Cubic TaCo3S4 from first principles

This crystal was built from VCo3Se4 (P-43m) by replacing Se by S, then replacing V by Ta.

r2SCAN: meta-GGA DFT (our DFT code), gave the structure
PBEsol: plane-wave DFT (our DFT code), relaxed for itself
PBEsol+SOC: plane-wave DFT (VASP), at the r2SCAN geometry

Computing times, on virtual CPUs of a shared AMD EPYC server
Method | k-points | One run
r2SCAN (our DFT code) | 8×8×8 | 1.9 min on 1 CPU
PBEsol (our DFT code) | 8×8×8 | 58 s on 1 CPU
PBEsol+SOC (VASP) | 8×8×8 | not given
SCAN (VASP) | 8×8×8 | not given
HSE06 (VASP) | 4×4×4 | not given
PBEsol+DMFT (w2dynamics) | 10×10×10 | not given
One run is the wall time to compute the 8-atom cell from scratch, at fixed geometry with those k-points, plus any analysis of its bands, orbitals and charges, which differs between methods. DMFT's k-points and times are for primitive cells, which can have fewer atoms, and one run covers its bands and all the iterations of its loop.

r2SCAN tends to overstate a metal's moments. The formation energy's elemental references include the S8 molecule. Bulk TaCo3S4 was computed with parallel spins. At its relaxed geometry under PBEsol, the lower of two antiparallel starts ends about 40 meV per magnetic atom lower, so the moment, gap and stability given are not the ground state's. A review of the runs doubts the volume per atom, spin moment per atom, formation energy and bulk modulus from PBEsol (our DFT code), as the run may have ended in a false, metastable or unconverged electronic or spin state.

Formation energy (eV/atom): r2SCAN gives −0.604, PBEsol gives −0.447
Spin moment per atom (μB): r2SCAN gives 0.75, PBEsol gives 0.70, PBEsol+SOC gives 0.75
Volume per atom (Å³): r2SCAN gives 19.31, PBEsol gives 17.98
Bulk modulus (GPa): PBEsol gives 35

It has no band gap in r2SCAN, and the states at the Fermi level are mainly Co d. The machine-learned potential MACE-MPA-0 disagrees on the bulk modulus, giving 65 GPa. The hybrid HISS in our DFT code has no result, as its electronic state failed the program's own checks. The hybrid HSE06 in our DFT code has no result, as its electronic state failed the program's own checks. Dynamical mean-field theory (PBEsol+DMFT in w2dynamics; U = 7.3 eV and J = 0.88 eV on Co d; a static U of 3 eV on S p) describes the paramagnet at 600 K. Such results depend on U and J, and some true Mott insulators stay metals. The paramagnet is a bad metal with frozen moments, and no quasiparticles at the Fermi level. It has unscreened d moments of up to 1.4 μB.

At 0 K, r2SCAN finds it unstable in this magnetic order, though PBEsol finds no imaginary vibration at the zone centre.

data_TaCo3S4
_symmetry_space_group_name_H-M 'P-43m'
_symmetry_Int_Tables_number 215
_cell_length_a 5.366
_cell_length_b 5.366
_cell_length_c 5.366
_cell_angle_alpha 90
_cell_angle_beta 90
_cell_angle_gamma 90
loop_
_atom_site_label
_atom_site_fract_x
_atom_site_fract_y
_atom_site_fract_z
Ta1 0.5 0.5 0.5
Co1 0 0.5 0.5
S1 0.2489 0.2489 0.2489